Relaxed structures: AgGaO2

The amount of Hg in AgGaO2 was varied, by putting it in place of one Ag atom in cells of 52, 28 and 16 atoms. In each cell the atoms and the lattice relaxed.

Hg substituting for Ag in AgGaO2 (R-3m), 7.69% Hg, relaxed in r2SCAN:
{"group": "R-3", "cell": {"a": 10.767, "c": 18.744}, "sites": [["Ag", "18f", 0.0255, 0.5896, 0.6671], ["Ag", "18f", 0.0513, 0.18, 0.3343], ["Ga", "3b", 0, 0, 0.5], ["Ga", "18f", 0.0258, 0.5899, 0.1664], ["Ga", "18f", 0.0514, 0.1806, 0.8307], ["Hg", "3a", 0, 0, 0], ["O", "6c", 0, 0, 0.1184], ["O", "18f", 0.0266, 0.5898, 0.7803], ["O", "18f", 0.0273, 0.5904, 0.5538], ["O", "18f", 0.0511, 0.1792, 0.4464], ["O", "18f", 0.0515, 0.1812, 0.2223]]}

Hg substituting for Ag in AgGaO2 (R-3m), 7.69% Hg, relaxed in PBEsol:
{"group": "R-3", "cell": {"a": 10.773, "c": 18.636}, "sites": [["Ag", "18f", 0.0254, 0.5897, 0.6671], ["Ag", "18f", 0.0513, 0.18, 0.3342], ["Ga", "3b", 0, 0, 0.5], ["Ga", "18f", 0.0257, 0.5898, 0.1664], ["Ga", "18f", 0.0514, 0.1807, 0.8308], ["Hg", "3a", 0, 0, 0], ["O", "6c", 0, 0, 0.1172], ["O", "18f", 0.0266, 0.5899, 0.7797], ["O", "18f", 0.0274, 0.5904, 0.5544], ["O", "18f", 0.0511, 0.1792, 0.4459], ["O", "18f", 0.0514, 0.1808, 0.2226]]}

Hg substituting for Ag in AgGaO2 (R-3m), 7.69% Hg, relaxed in HSE06:
{"group": "R-3", "cell": {"a": 10.817, "c": 18.676}, "sites": [["Ag", "18f", 0.0259, 0.4362, 0.6671], ["Ag", "18f", 0.0513, 0.8713, 0.3343], ["Ga", "3b", 0, 0, 0.5], ["Ga", "18f", 0.0258, 0.4359, 0.1664], ["Ga", "18f", 0.0514, 0.8708, 0.8308], ["Hg", "3a", 0, 0, 0], ["O", "6c", 0, 0, 0.1181], ["O", "18f", 0.0265, 0.4368, 0.7804], ["O", "18f", 0.0272, 0.4368, 0.5537], ["O", "18f", 0.0511, 0.8719, 0.4464], ["O", "18f", 0.0514, 0.8704, 0.2222]]}

Hg substituting for Ag in AgGaO2 (R-3m), 14.3% Hg, relaxed in r2SCAN:
{"group": "R-3", "cell": {"a": 7.905, "c": 18.844}, "sites": [["Ag", "18f", 0.0475, 0.809, 0.6661], ["Ga", "3b", 0, 0, 0.5], ["Ga", "18f", 0.0478, 0.8087, 0.1688], ["Hg", "3a", 0, 0, 0], ["O", "6c", 0, 0, 0.1185], ["O", "18f", 0.0482, 0.81, 0.5536], ["O", "18f", 0.0486, 0.8072, 0.7785]]}

Hg substituting for Ag in AgGaO2 (R-3m), 14.3% Hg, relaxed in PBEsol:
{"group": "R-3", "cell": {"a": 7.909, "c": 18.738}, "sites": [["Ag", "18f", 0.0474, 0.2385, 0.6662], ["Ga", "3b", 0, 0, 0.5], ["Ga", "18f", 0.0478, 0.2392, 0.1689], ["Hg", "3a", 0, 0, 0], ["O", "6c", 0, 0, 0.1177], ["O", "18f", 0.0485, 0.2383, 0.5541], ["O", "18f", 0.0485, 0.2412, 0.778]]}

Hg substituting for Ag in AgGaO2 (R-3m), 14.3% Hg, relaxed in HSE06:
{"group": "R-3", "cell": {"a": 7.94, "c": 18.778}, "sites": [["Ag", "18f", 0.048, 0.8088, 0.6661], ["Ga", "3b", 0, 0, 0.5], ["Ga", "18f", 0.0478, 0.8087, 0.1688], ["Hg", "3a", 0, 0, 0], ["O", "6c", 0, 0, 0.1185], ["O", "18f", 0.048, 0.8098, 0.5535], ["O", "18f", 0.0485, 0.8073, 0.7786]]}

Hg substituting for Ag in AgGaO2 (R-3m), 25% Hg, relaxed in r2SCAN:
{"group": "R-3m", "cell": {"a": 5.979, "c": 19.023}, "sites": [["Ag", "9e", 0, 0.5, 0], ["Ga", "3b", 0, 0, 0.5], ["Ga", "9d", 0, 0.5, 0.5], ["Hg", "3a", 0, 0, 0], ["O", "6c", 0, 0, 0.1176], ["O", "18h", 0.0016, 0.5008, 0.1125]]}

Hg substituting for Ag in AgGaO2 (R-3m), 25% Hg, relaxed in PBEsol:
{"group": "R-3m", "cell": {"a": 5.983, "c": 18.915}, "sites": [["Ag", "9e", 0, 0.5, 0], ["Ga", "3b", 0, 0, 0.5], ["Ga", "9d", 0, 0.5, 0.5], ["Hg", "3a", 0, 0, 0], ["O", "6c", 0, 0, 0.117], ["O", "18h", 0.0015, 0.5008, 0.112]]}

Hg substituting for Ag in AgGaO2 (R-3m), 25% Hg, relaxed in HSE06:
{"group": "R-3m", "cell": {"a": 6.005, "c": 18.957}, "sites": [["Ag", "9e", 0, 0.5, 0], ["Ga", "3b", 0, 0, 0.5], ["Ga", "9d", 0, 0.5, 0.5], ["Hg", "3a", 0, 0, 0], ["O", "6c", 0, 0, 0.1171], ["O", "18h", 0.0012, 0.5006, 0.1127]]}
